Trigonal Zn4Se3 from first principles

This crystal was modelled from Ca4Se3 (R-3m) by replacing Ca by Zn.

Method
VASP relaxed the cell in r2SCAN+D3(BJ), with PBE PAW potentials (Zn, Se), a 450 eV cutoff, Gaussian smearing of 0.1 eV. A copy was also relaxed with rev-vdW-DF2 (VASP).

Computing times, on virtual CPUs of a shared Intel Xeon server
Method | k-points | One run
r2SCAN+D3(BJ) (VASP) | 13×13×13 | 4.5 min on 16 CPUs
rev-vdW-DF2 (VASP) | 13×13×13 | 2.3 min on 6 CPUs
One run is the wall time to compute the 7-atom cell from scratch, at fixed geometry with those k-points, plus any analysis of its bands, orbitals and charges, which differs between methods.

A machine-learned potential finds that this structure, once disturbed, distorts and gains at least 132 meV per atom. The density of states is a broadened average over interpolated bands, and can be 20% or more from the value at the Fermi level itself.

Structure
The crystal is trigonal (R-3m). Its primitive cell in JSON:
{"lattice_angstrom": [[3.7025, 0.0, 0.0], [-1.8512, -3.2064, 0.0], [0.0, 2.1376, -11.1575]], "species": ["Zn", "Zn", "Zn", "Zn", "Se", "Se", "Se"], "fractional": [[0.8628, 0.7256, 0.5885], [0.1372, 0.2744, 0.4115], [0.6216, 0.2431, 0.8647], [0.3784, 0.7569, 0.1353], [0.0, 0.0, 0.0], [0.7589, 0.5179, 0.2768], [0.2411, 0.4821, 0.7232]]}

Properties
Method | Formation energy (eV/atom) | Volume per atom (Å³) | Density of states at E_F (states/eV per atom)
r2SCAN+D3(BJ) | −0.297 | 18.92 | 0.36
rev-vdW-DF2 | −0.250 | 19.63 | 0.42

It has no band gap in r2SCAN+D3(BJ), and the states at the Fermi level are mainly Se p and Zn s.